Relaxed structures: BiNbO4

A uniaxial stress strained BiNbO4 along [010]. Positive strain is tensile. The atoms and the rest of the lattice relaxed, so that the only stress is the imposed one.

BiNbO4 (Cmc21), -2% uniaxial strain along [010], relaxed in r2SCAN (VASP):
{"group": "Cmc2_1", "cell": {"a": 3.927, "b": 14.791, "c": 5.648}, "sites": [["Bi", "4a", 0, 0.1887, 0.4948], ["Nb", "4a", 0, 0.4176, 0.5422], ["O", "4a", 0, 0.0924, 0.0785], ["O", "4a", 0, 0.2993, 0.7707], ["O", "4a", 0, 0.3253, 0.2989], ["O", "4a", 0, 0.4765, 0.8677]]}

BiNbO4 (Cmc21), -2% uniaxial strain along [010], relaxed in PBEsol (VASP):
{"group": "Cmc2_1", "cell": {"a": 3.914, "b": 14.728, "c": 5.612}, "sites": [["Bi", "4a", 0, 0.1876, 0.4935], ["Nb", "4a", 0, 0.4176, 0.543], ["O", "4a", 0, 0.0921, 0.0803], ["O", "4a", 0, 0.2988, 0.769], ["O", "4a", 0, 0.3264, 0.295], ["O", "4a", 0, 0.4747, 0.8718]]}

BiNbO4 (Cmc21), -1% uniaxial strain along [010], relaxed in r2SCAN (VASP):
{"group": "Cmc2_1", "cell": {"a": 3.922, "b": 14.942, "c": 5.638}, "sites": [["Bi", "4a", 0, 0.1901, 0.0025], ["Nb", "4a", 0, 0.4177, 0.9582], ["O", "4a", 0, 0.0927, 0.4224], ["O", "4a", 0, 0.3, 0.7285], ["O", "4a", 0, 0.325, 0.2003], ["O", "4a", 0, 0.478, 0.6355]]}

BiNbO4 (Cmc21), -1% uniaxial strain along [010], relaxed in PBEsol (VASP):
{"group": "Cmc2_1", "cell": {"a": 3.909, "b": 14.878, "c": 5.604}, "sites": [["Bi", "4a", 0, 0.189, 0.4957], ["Nb", "4a", 0, 0.4177, 0.5427], ["O", "4a", 0, 0.0926, 0.0798], ["O", "4a", 0, 0.2996, 0.7698], ["O", "4a", 0, 0.3261, 0.2961], ["O", "4a", 0, 0.4763, 0.8685]]}

BiNbO4 (Cmc21), +1% uniaxial strain along [010], relaxed in r2SCAN (VASP):
{"group": "Cmc2_1", "cell": {"a": 3.911, "b": 15.244, "c": 5.632}, "sites": [["Bi", "4a", 0, 0.1928, 0.9984], ["Nb", "4a", 0, 0.4178, 0.959], ["O", "4a", 0, 0.0934, 0.4225], ["O", "4a", 0, 0.3016, 0.7265], ["O", "4a", 0, 0.3242, 0.1975], ["O", "4a", 0, 0.4817, 0.6434]]}

BiNbO4 (Cmc21), +1% uniaxial strain along [010], relaxed in PBEsol (VASP):
{"group": "Cmc2_1", "cell": {"a": 3.899, "b": 15.179, "c": 5.597}, "sites": [["Bi", "4a", 0, 0.1919, 0.0001], ["Nb", "4a", 0, 0.4177, 0.958], ["O", "4a", 0, 0.0935, 0.4202], ["O", "4a", 0, 0.3012, 0.7282], ["O", "4a", 0, 0.3253, 0.2014], ["O", "4a", 0, 0.4802, 0.6395]]}

BiNbO4 (Cmc21), +2% uniaxial strain along [010], relaxed in r2SCAN (VASP):
{"group": "Cmc2_1", "cell": {"a": 3.905, "b": 15.395, "c": 5.631}, "sites": [["Bi", "4a", 0, 0.1941, 0.9964], ["Nb", "4a", 0, 0.4177, 0.9594], ["O", "4a", 0, 0.0938, 0.422], ["O", "4a", 0, 0.3023, 0.7253], ["O", "4a", 0, 0.3238, 0.1959], ["O", "4a", 0, 0.4839, 0.6483]]}

BiNbO4 (Cmc21), +2% uniaxial strain along [010], relaxed in PBEsol (VASP):
{"group": "Cmc2_1", "cell": {"a": 3.894, "b": 15.329, "c": 5.598}, "sites": [["Bi", "4a", 0, 0.1933, 0.9981], ["Nb", "4a", 0, 0.4176, 0.9583], ["O", "4a", 0, 0.0939, 0.4196], ["O", "4a", 0, 0.3021, 0.727], ["O", "4a", 0, 0.3248, 0.1999], ["O", "4a", 0, 0.4825, 0.6445]]}

BiNbO4 (Cmc21), +2% uniaxial strain along [010], other dimensions held, relaxed in r2SCAN (VASP):
{"group": "Cmc2_1", "cell": {"a": 3.916, "b": 15.395, "c": 5.635}, "sites": [["Bi", "4a", 0, 0.1943, 0.9968], ["Nb", "4a", 0, 0.4176, 0.9591], ["O", "4a", 0, 0.0937, 0.4223], ["O", "4a", 0, 0.3025, 0.7247], ["O", "4a", 0, 0.3235, 0.1953], ["O", "4a", 0, 0.4844, 0.6492]]}

BiNbO4 (Cmc21), +2% uniaxial strain along [010], other dimensions held, relaxed in PBEsol (VASP):
{"group": "Cmc2_1", "cell": {"a": 3.904, "b": 15.329, "c": 5.599}, "sites": [["Bi", "4a", 0, 0.1935, 0.9983], ["Nb", "4a", 0, 0.4175, 0.958], ["O", "4a", 0, 0.0938, 0.42], ["O", "4a", 0, 0.3022, 0.7264], ["O", "4a", 0, 0.3246, 0.1995], ["O", "4a", 0, 0.4828, 0.6451]]}
